Crystal record: Ti2Cu12AlNi (Fmm2)

Ti2Cu12AlNi was modelled from TiCu6Al (Pmm2; itself made from TiCu3 by substitution) by replacing 50% of the Al by Ni in an ordered pattern.

Method
The geometry is from r2SCAN (VASP, 500 eV cutoff) under symmetry constraints. Values from the machine-learned potential MACE-MPA-0 follow a separate relaxation.

Computing times, on virtual CPUs of a shared AMD EPYC server
Method | k-points | One run
r2SCAN (VASP) | 6×6×6 | not given
r2SCAN (GPAW) | 6×6×6 | 13 min on 8 CPUs
SCAN (VASP) | 6×6×6 | not given
MACE-MPA-0 | n/a | under 1 s on 1 CPU
One run is the wall time to compute the 16-atom cell from scratch, at fixed geometry with those k-points, plus any analysis of its bands, orbitals and charges, which differs between methods.

The properties listed below are for a state with no moment on Ni. The density of states is a broadened average over interpolated bands, and can be 20% or more from the value at the Fermi level itself.

Structure
The crystal is orthorhombic (Fmm2). Its primitive cell in POSCAR format:
Ti2Cu12AlNi
1.0
4.253 0 4.4547
-4.253 0 4.4547
-4.253 -5.1262 0
Ni Al Ti Cu
1 1 2 12
Direct
0.6726 0.6726 0
0.1742 0.1742 0
0.3307 0.3307 0.5
0.8307 0.8307 0.5
0.5441 0.3007 0.2434
0.0404 0.7948 0.2456
0.9491 0.2141 0.2407
0.4548 0.7083 0.2407
0.5846 0.0789 0
0.0789 0.5846 0
0.4104 0.9116 0.4987
0.9116 0.4104 0.5013
0.2141 0.9491 0.7593
0.7083 0.4548 0.7593
0.7948 0.0404 0.7544
0.3007 0.5441 0.7566

Stability
At 0 K, MACE-MPA-0 finds no imaginary vibration at the zone centre.

Properties
Property | Method and value
Formation energy (eV/atom) | r2SCAN gives −0.051, MACE-MPA-0 gives −0.060
Volume per atom (Å³) | r2SCAN gives 12.14, MACE-MPA-0 gives 12.58
Bulk modulus (GPa) | MACE-MPA-0 gives 138
Density of states within 0.4 eV of E_F (states/eV per atom) | r2SCAN gives 0.55

It has no band gap in r2SCAN, and the states at the Fermi level are mainly Ti d and Cu d. The force field EAM disagrees on the bulk modulus, giving 75 GPa.